Relaxed structures: Sc2Ge2Te5

In Sc2Ge2Te5, one Te atom in 20 (site 4 of 5) was replaced by Se or Sb. All runs used one cell of 36 atoms, in which the atoms and the lattice relaxed.

Se substituting for Te (site 4 of 5) in Sc2Ge2Te5 (R3m), 1 in 20, relaxed in r2SCAN+rVV10:
{"group": "R3m", "cell": {"a": 8.146, "c": 54.175}, "sites": [["Ge", "3a", 0, 0, 0.0065], ["Ge", "3a", 0, 0, 0.4104], ["Ge", "9b", 0.0002, 0.5001, 0.0064], ["Ge", "9b", 0.0005, 0.5003, 0.4104], ["Sc", "3a", 0, 0, 0.1942], ["Sc", "3a", 0, 0, 0.5967], ["Sc", "9b", 0.0016, 0.5008, 0.5966], ["Sc", "9b", 0.008, 0.504, 0.1934], ["Se", "3a", 0, 0, 0.5035], ["Te", "3a", 0, 0, 0.1037], ["Te", "3a", 0, 0, 0.2929], ["Te", "3a", 0, 0, 0.7003], ["Te", "3a", 0, 0, 0.8952], ["Te", "9b", 0.0002, 0.5001, 0.8959], ["Te", "9b", 0.0007, 0.5003, 0.104], ["Te", "9b", 0.1667, 0.3334, 0.6265], ["Te", "9b", 0.1667, 0.3335, 0.8319], ["Te", "9b", 0.1668, 0.3335, 0.0338]]}

Se substituting for Te (site 4 of 5) in Sc2Ge2Te5 (R3m), 1 in 20, relaxed in rVV10:
{"group": "R3m", "cell": {"a": 8.28, "c": 54.714}, "sites": [["Ge", "3a", 0, 0, 0.5059], ["Ge", "3a", 0, 0, 0.9121], ["Ge", "9b", 0.0004, 0.5002, 0.5058], ["Ge", "9b", 0.0008, 0.5004, 0.912], ["Sc", "3a", 0, 0, 0.096], ["Sc", "3a", 0, 0, 0.6937], ["Sc", "9b", 0.0018, 0.5009, 0.0959], ["Sc", "9b", 0.0087, 0.5044, 0.6928], ["Se", "3a", 0, 0, 0.003], ["Te", "3a", 0, 0, 0.2001], ["Te", "3a", 0, 0, 0.3946], ["Te", "3a", 0, 0, 0.6056], ["Te", "3a", 0, 0, 0.792], ["Te", "9b", 0, 0.5, 0.3954], ["Te", "9b", 0.0007, 0.5003, 0.606], ["Te", "9b", 0.1667, 0.3335, 0.1257], ["Te", "9b", 0.1668, 0.3336, 0.5336], ["Te", "9b", 0.1668, 0.3336, 0.3317]]}

Sb substituting for Te (site 4 of 5) in Sc2Ge2Te5 (R3m), 1 in 20, relaxed in r2SCAN+rVV10:
{"group": "R3m", "cell": {"a": 8.176, "c": 54.072}, "sites": [["Ge", "3a", 0, 0, 0.0063], ["Ge", "3a", 0, 0, 0.4106], ["Ge", "9b", 0.0003, 0.5002, 0.0062], ["Ge", "9b", 0.0011, 0.5006, 0.4107], ["Sb", "3a", 0, 0, 0.498], ["Sc", "3a", 0, 0, 0.1933], ["Sc", "3a", 0, 0, 0.597], ["Sc", "9b", 0.001, 0.5005, 0.5968], ["Sc", "9b", 0.0075, 0.5038, 0.1934], ["Te", "3a", 0, 0, 0.1037], ["Te", "3a", 0, 0, 0.2935], ["Te", "3a", 0, 0, 0.7003], ["Te", "3a", 0, 0, 0.8963], ["Te", "9b", 0.0002, 0.5001, 0.7004], ["Te", "9b", 0.0004, 0.5002, 0.2935], ["Te", "9b", 0.0009, 0.5004, 0.8965], ["Te", "9b", 0.0011, 0.5006, 0.1041], ["Te", "9b", 0.167, 0.3341, 0.8321]]}

Sb substituting for Te (site 4 of 5) in Sc2Ge2Te5 (R3m), 1 in 20, relaxed in rVV10:
{"group": "R3m", "cell": {"a": 8.312, "c": 54.626}, "sites": [["Ge", "3a", 0, 0, 0.0058], ["Ge", "3a", 0, 0, 0.4119], ["Ge", "9b", 0.0004, 0.5002, 0.0058], ["Ge", "9b", 0.0013, 0.5006, 0.4121], ["Sb", "3a", 0, 0, 0.4976], ["Sc", "3a", 0, 0, 0.1928], ["Sc", "3a", 0, 0, 0.5964], ["Sc", "9b", 0.0011, 0.5006, 0.5961], ["Sc", "9b", 0.0078, 0.5039, 0.193], ["Te", "3a", 0, 0, 0.1055], ["Te", "3a", 0, 0, 0.2925], ["Te", "3a", 0, 0, 0.7001], ["Te", "3a", 0, 0, 0.8958], ["Te", "9b", 0.0004, 0.5002, 0.2926], ["Te", "9b", 0.0004, 0.5002, 0.7002], ["Te", "9b", 0.0008, 0.5004, 0.896], ["Te", "9b", 0.0017, 0.5008, 0.106], ["Te", "9b", 0.1669, 0.3339, 0.832]]}
